Crystal record: GaTaO4 (I41/amd)

This crystal was derived from BTaO4 (I41/amd) by replacing B by Ga.

Our DFT code relaxed the cell in PBEsol, with our DFT code's soft PAW datasets, plane waves to 420 eV, Gaussian smearing of 0.02 eV. That geometry also served for the hybrid PBE0@PBE (GPAW). A copy was also relaxed with the machine-learned potential MACE-MPA-0.

Computing times, on virtual CPUs of a shared Intel Xeon (Granite Rapids) server
Method | k-points | One run
PBEsol (our DFT code) | 7×7×7 | 57 s on 1 CPU
r2SCAN (our DFT code) | 7×7×7 | 38 s on 1 CPU
PBE0@PBE (GPAW) | 4×4×4 | not given
MACE-MPA-0 | n/a | under 1 s on 1 CPU
One run is the wall time to compute the 12-atom cell from scratch, at fixed geometry with those k-points, plus any analysis of its bands, orbitals and charges, which differs between methods.

The PBE0@PBE k-mesh misses a band edge, which was reached by a step of 0.16 eV along the PBEsol bands. In PBEsol, the conduction edge lies off the points of symmetry and was only roughly located, which at times puts the electron mass 10% or more off.

The crystal is tetragonal (I41/amd). Its primitive cell in extended XYZ format, in Å:
12
Lattice="-3.2136 3.2136 3.2003 3.2136 -3.2136 3.2003 3.2136 3.2136 -3.2003" pbc="T T T"
Ga 0 0 0
Ga 0 3.214 1.6
O 3.214 2.001 1.857
O 1.213 3.214 0.257
O 2.001 3.214 -1.857
O 3.214 1.213 -0.257
O 0 2.001 2.944
O 1.213 0 1.343
O 0 1.213 5.057
O 2.001 0 3.457
Ta 0 0 3.2
Ta 3.214 0 1.6

Ta has 8 O at 2.02 to 2.22 Å; Ga has 4 O at 1.81 Å.

Property | PBEsol | PBE0@PBE | MACE-MPA-0
Band gap (eV) | 3.74 | 6.47 | n/a
Formation energy (eV/atom) | −2.405 | n/a | −2.505
Volume per atom (Å³) | 11.02 | n/a | 11.33
Bulk modulus (GPa) | 249 | n/a | 233
Harmonic-mean electron mass (m_e) | 1.473 | n/a | n/a
Shear modulus (GPa) | 84 | n/a | 81

In PBEsol the gap is direct; the valence edge is mainly O p; the conduction edge is mainly Ta d.

A sample of this composition has been made, with a cell that fits P2/c (Wei et al., 2022).

At 0 K, PBEsol finds no imaginary vibration at the zone centre.